Relaxed structures: LiZnPO4

In LiZnPO4, every P atom was replaced by N, As or Sb. Each began in the structure of LiZnPO4, and the atoms and the lattice relaxed within its symmetry.

LiZnPO4 (I-4), relaxed in PBEsol+U (VASP):
{"group": "I-4", "cell": {"a": 4.697, "c": 7.394}, "sites": [["Li", "2a", 0, 0, 0], ["O", "8g", 0.1851, 0.3012, 0.6309], ["P", "2d", 0, 0.5, 0.75], ["Zn", "2b", 0, 0, 0.5]]}

LiZnPO4 (I-4), relaxed in r2SCAN+rVV10 (our DFT code):
{"group": "I-4", "cell": {"a": 4.691, "c": 7.39}, "sites": [["Li", "2a", 0, 0, 0], ["O", "8g", 0.1907, 0.3075, 0.6318], ["P", "2d", 0, 0.5, 0.75], ["Zn", "2b", 0, 0, 0.5]]}

LiZnPO4 (I-4), relaxed in MS-PBEl (VASP):
{"group": "I-4", "cell": {"a": 4.776, "c": 7.514}, "sites": [["Li", "2a", 0, 0, 0], ["O", "8g", 0.186, 0.3088, 0.6324], ["P", "2d", 0, 0.5, 0.75], ["Zn", "2b", 0, 0, 0.5]]}

LiZnPO4 (I-4), relaxed in AM05 (SIESTA):
{"group": "I-4", "cell": {"a": 4.775, "c": 7.378}, "sites": [["Li", "2a", 0, 0, 0], ["O", "8g", 0.1894, 0.3048, 0.6318], ["P", "2d", 0, 0.5, 0.75], ["Zn", "2b", 0, 0, 0.5]]}

LiZnNO4 (I-4), relaxed in PBEsol (our DFT code):
{"group": "I-4", "cell": {"a": 4.669, "c": 6.657}, "sites": [["Li", "2a", 0, 0, 0], ["N", "2d", 0, 0.5, 0.75], ["O", "8g", 0.1705, 0.676, 0.8642], ["Zn", "2b", 0, 0, 0.5]]}

LiZnNO4 (I-4), relaxed in r2SCAN (our DFT code):
{"group": "I-4", "cell": {"a": 4.671, "c": 6.647}, "sites": [["Li", "2a", 0, 0, 0], ["N", "2d", 0, 0.5, 0.75], ["O", "8g", 0.1694, 0.6763, 0.8648], ["Zn", "2b", 0, 0, 0.5]]}

LiZnNO4 (I-4), relaxed in r2SCAN+rVV10 (our DFT code):
{"group": "I-4", "cell": {"a": 4.657, "c": 6.603}, "sites": [["Li", "2a", 0, 0, 0], ["N", "2d", 0, 0.5, 0.75], ["O", "8g", 0.1692, 0.6777, 0.8652], ["Zn", "2b", 0, 0, 0.5]]}

LiZnNO4 (I-4), relaxed in MS-PBEl (VASP):
{"group": "I-4", "cell": {"a": 4.724, "c": 6.774}, "sites": [["Li", "2a", 0, 0, 0], ["N", "2d", 0, 0.5, 0.75], ["O", "8g", 0.1702, 0.6774, 0.8643], ["Zn", "2b", 0, 0, 0.5]]}

LiZnNO4 (I-4), relaxed in AM05 (SIESTA):
{"group": "I-4", "cell": {"a": 4.73, "c": 6.652}, "sites": [["Li", "2a", 0, 0, 0], ["N", "2d", 0, 0.5, 0.75], ["O", "8g", 0.1718, 0.6759, 0.8642], ["Zn", "2b", 0, 0, 0.5]]}

LiZnAsO4 (I-4), relaxed in HSE06 (our DFT code) (doubtful: two programs disagree under PBEsol):
{"group": "I-4", "cell": {"a": 4.819, "c": 7.836}, "sites": [["As", "2d", 0, 0.5, 0.75], ["Li", "2a", 0, 0, 0], ["O", "8g", 0.1982, 0.2952, 0.6253], ["Zn", "2b", 0, 0, 0.5]]}

LiZnAsO4 (I-4), relaxed in PBEsol (our DFT code) (doubtful: two programs disagree under PBEsol):
{"group": "I-4", "cell": {"a": 4.81, "c": 7.771}, "sites": [["As", "2d", 0, 0.5, 0.75], ["Li", "2a", 0, 0, 0], ["O", "8g", 0.2025, 0.2918, 0.6247], ["Zn", "2b", 0, 0, 0.5]]}

LiZnAsO4 (I-4), relaxed in r2SCAN+rVV10 (our DFT code):
{"group": "I-4", "cell": {"a": 4.765, "c": 7.753}, "sites": [["As", "2d", 0, 0.5, 0.75], ["Li", "2a", 0, 0, 0], ["O", "8g", 0.2049, 0.293, 0.6253], ["Zn", "2b", 0, 0, 0.5]]}

LiZnAsO4 (I-4), relaxed in MS-PBEl (VASP):
{"group": "I-4", "cell": {"a": 4.875, "c": 7.911}, "sites": [["As", "2d", 0, 0.5, 0.75], ["Li", "2a", 0, 0, 0], ["O", "8g", 0.2012, 0.2933, 0.6245], ["Zn", "2b", 0, 0, 0.5]]}

LiZnAsO4 (I-4), relaxed in AM05 (SIESTA):
{"group": "I-4", "cell": {"a": 4.885, "c": 7.734}, "sites": [["As", "2d", 0, 0.5, 0.75], ["Li", "2a", 0, 0, 0], ["O", "8g", 0.2037, 0.2886, 0.625], ["Zn", "2b", 0, 0, 0.5]]}

LiZnSbO4 (I-4), relaxed in PBEsol+U (VASP):
{"group": "I-4", "cell": {"a": 4.605, "c": 9.022}, "sites": [["Li", "2a", 0, 0, 0], ["O", "8g", 0.2233, 0.2665, 0.6187], ["Sb", "2d", 0, 0.5, 0.75], ["Zn", "2b", 0, 0, 0.5]]}

LiZnSbO4 (I-4), relaxed in r2SCAN+rVV10 (our DFT code):
{"group": "I-4", "cell": {"a": 4.526, "c": 9.171}, "sites": [["Li", "2a", 0, 0, 0], ["O", "8g", 0.2294, 0.7303, 0.8784], ["Sb", "2d", 0, 0.5, 0.75], ["Zn", "2b", 0, 0, 0.5]]}

LiZnSbO4 (I-4), relaxed in MS-PBEl (VASP):
{"group": "I-4", "cell": {"a": 4.765, "c": 8.982}, "sites": [["Li", "2a", 0, 0, 0], ["O", "8g", 0.2207, 0.2752, 0.6189], ["Sb", "2d", 0, 0.5, 0.75], ["Zn", "2b", 0, 0, 0.5]]}

LiZnSbO4 (I-4), relaxed in AM05 (SIESTA):
{"group": "I-4", "cell": {"a": 4.706, "c": 9.046}, "sites": [["Li", "2a", 0, 0, 0], ["O", "8g", 0.2262, 0.2681, 0.6201], ["Sb", "2d", 0, 0.5, 0.75], ["Zn", "2b", 0, 0, 0.5]]}

LiZnAsO4 (I-4), held on the lattice of LiZnPO4, relaxed in r2SCAN+rVV10 (our DFT code):
{"group": "I-4", "cell": {"a": 4.691, "c": 7.39}, "sites": [["As", "2d", 0, 0.5, 0.75], ["Li", "2a", 0, 0, 0], ["O", "8g", 0.2089, 0.7159, 0.8745], ["Zn", "2b", 0, 0, 0.5]]}

LiZnAsO4 (I-4), held on the lattice of LiZnPO4, relaxed in MS-PBEl (VASP):
{"group": "I-4", "cell": {"a": 4.776, "c": 7.515}, "sites": [["As", "2d", 0, 0.5, 0.75], ["Li", "2a", 0, 0, 0], ["O", "8g", 0.2086, 0.7142, 0.8755], ["Zn", "2b", 0, 0, 0.5]]}

LiZnAsO4 (I-4), held on the lattice of LiZnPO4, relaxed in AM05 (SIESTA):
{"group": "I-4", "cell": {"a": 4.776, "c": 7.378}, "sites": [["As", "2d", 0, 0.5, 0.75], ["Li", "2a", 0, 0, 0], ["O", "8g", 0.2143, 0.7176, 0.8735], ["Zn", "2b", 0, 0, 0.5]]}
